Relaxed structures: La2Al2I

One point defect at a time was put into La2Al2I: La-on-Al antisite; I vacancy; La vacancy. The perfect cell has 30 atoms. Its lattice was held, and the atoms relaxed.

La2Al2I (P63/mmc), relaxed in r2SCAN+D3(BJ):
{"group": "P6_3/mmc", "cell": {"a": 4.376, "c": 17.643}, "sites": [["Al", "4f", "1/3", "2/3", 0.5061], ["I", "2c", "1/3", "2/3", 0.25], ["La", "4e", 0, 0, 0.1188]]}

A neutral La-on-Al antisite in La2Al2I (P63/mmc), 30-atom cell, relaxed in r2SCAN:
{"group": "P31m", "cell": {"a": 7.617, "c": 17.802}, "sites": [["Al", "1a", 0, 0, 0.9938], ["Al", "2b", "1/3", "2/3", 0.4925], ["Al", "2b", "1/3", "2/3", 0.9942], ["Al", "3c", 0, 0.3166, 0.4849], ["Al", "3c", 0, 0.3332, 0.0065], ["I", "1a", 0, 0, 0.2493], ["I", "2b", "1/3", "2/3", 0.246], ["I", "3c", 0, 0.3209, 0.7535], ["La", "1a", 0, 0, 0.5849], ["La", "3c", 0, 0.6055, 0.612], ["La", "3c", 0, 0.6564, 0.378], ["La", "3c", 0, 0.6646, 0.8827], ["La", "3c", 0, 0.6672, 0.1178]]}

A neutral La-on-Al antisite in La2Al2I (P63/mmc), 30-atom cell, relaxed in PBEsol:
{"group": "P31m", "cell": {"a": 7.556, "c": 17.228}, "sites": [["Al", "1a", 0, 0, 0.9933], ["Al", "2b", "1/3", "2/3", 0.4919], ["Al", "2b", "1/3", "2/3", 0.9944], ["Al", "3c", 0, 0.311, 0.4851], ["Al", "3c", 0, 0.333, 0.006], ["I", "1a", 0, 0, 0.2496], ["I", "2b", "1/3", "2/3", 0.2457], ["I", "3c", 0, 0.3169, 0.7533], ["La", "1a", 0, 0, 0.5914], ["La", "3c", 0, 0.6047, 0.6149], ["La", "3c", 0, 0.6549, 0.3746], ["La", "3c", 0, 0.663, 0.8794], ["La", "3c", 0, 0.6675, 0.1205]]}

A neutral I vacancy in La2Al2I (P63/mmc), 30-atom cell, relaxed in r2SCAN:
{"group": "P-62m", "cell": {"a": 7.617, "c": 17.802}, "sites": [["Al", "2e", 0, 0, 0.2464], ["Al", "4h", "1/3", "2/3", 0.2453], ["Al", "6i", 0, 0.6651, 0.2588], ["I", "2d", "1/3", "2/3", 0.5], ["I", "3f", 0, 0.6664, 0], ["La", "6i", 0, 0.3296, 0.3712], ["La", "6i", 0, 0.3327, 0.1334]]}

A neutral I vacancy in La2Al2I (P63/mmc), 30-atom cell, relaxed in PBEsol:
{"group": "P-62m", "cell": {"a": 7.556, "c": 17.228}, "sites": [["Al", "2e", 0, 0, 0.2459], ["Al", "4h", "1/3", "2/3", 0.2453], ["Al", "6i", 0, 0.6653, 0.2587], ["I", "2d", "1/3", "2/3", 0.5], ["I", "3f", 0, 0.6667, 0], ["La", "6i", 0, 0.3302, 0.374], ["La", "6i", 0, 0.3332, 0.13]]}

A neutral La vacancy in La2Al2I (P63/mmc), 30-atom cell, relaxed in r2SCAN:
{"group": "P31m", "cell": {"a": 7.617, "c": 17.802}, "sites": [["Al", "3c", 0, 0.3307, 0.5097], ["Al", "3c", 0, 0.333, 0.993], ["Al", "3c", 0, 0.6601, 0.4899], ["Al", "3c", 0, 0.6667, 0.0059], ["I", "3c", 0, 0.3325, 0.2501], ["I", "3c", 0, 0.6637, 0.7507], ["La", "1a", 0, 0, 0.1178], ["La", "1a", 0, 0, 0.3839], ["La", "1a", 0, 0, 0.88], ["La", "2b", "1/3", "2/3", 0.1179], ["La", "2b", "1/3", "2/3", 0.3824], ["La", "2b", "1/3", "2/3", 0.619], ["La", "2b", "1/3", "2/3", 0.8802]]}

A neutral La vacancy in La2Al2I (P63/mmc), 30-atom cell, relaxed in PBEsol:
{"group": "P31m", "cell": {"a": 7.556, "c": 17.228}, "sites": [["Al", "3c", 0, 0.33, 0.5082], ["Al", "3c", 0, 0.3331, 0.9934], ["Al", "3c", 0, 0.6601, 0.4919], ["Al", "3c", 0, 0.6668, 0.0058], ["I", "3c", 0, 0.3326, 0.2504], ["I", "3c", 0, 0.6656, 0.7499], ["La", "1a", 0, 0, 0.1214], ["La", "1a", 0, 0, 0.3809], ["La", "1a", 0, 0, 0.8774], ["La", "2b", "1/3", "2/3", 0.1213], ["La", "2b", "1/3", "2/3", 0.3798], ["La", "2b", "1/3", "2/3", 0.6218], ["La", "2b", "1/3", "2/3", 0.877]]}

A neutral La vacancy in La2Al2I (P63/mmc), 30-atom cell, relaxed in r2SCAN+D3(BJ):
{"group": "P31m", "cell": {"a": 7.58, "c": 17.643}, "sites": [["Al", "3c", 0, 0.33, 0.51], ["Al", "3c", 0, 0.3331, 0.9928], ["Al", "3c", 0, 0.6599, 0.4906], ["Al", "3c", 0, 0.6667, 0.0058], ["I", "3c", 0, 0.3325, 0.2502], ["I", "3c", 0, 0.6665, 0.7499], ["La", "1a", 0, 0, 0.1185], ["La", "1a", 0, 0, 0.3834], ["La", "1a", 0, 0, 0.8793], ["La", "2b", "1/3", "2/3", 0.1185], ["La", "2b", "1/3", "2/3", 0.382], ["La", "2b", "1/3", "2/3", 0.6198], ["La", "2b", "1/3", "2/3", 0.8792]]}
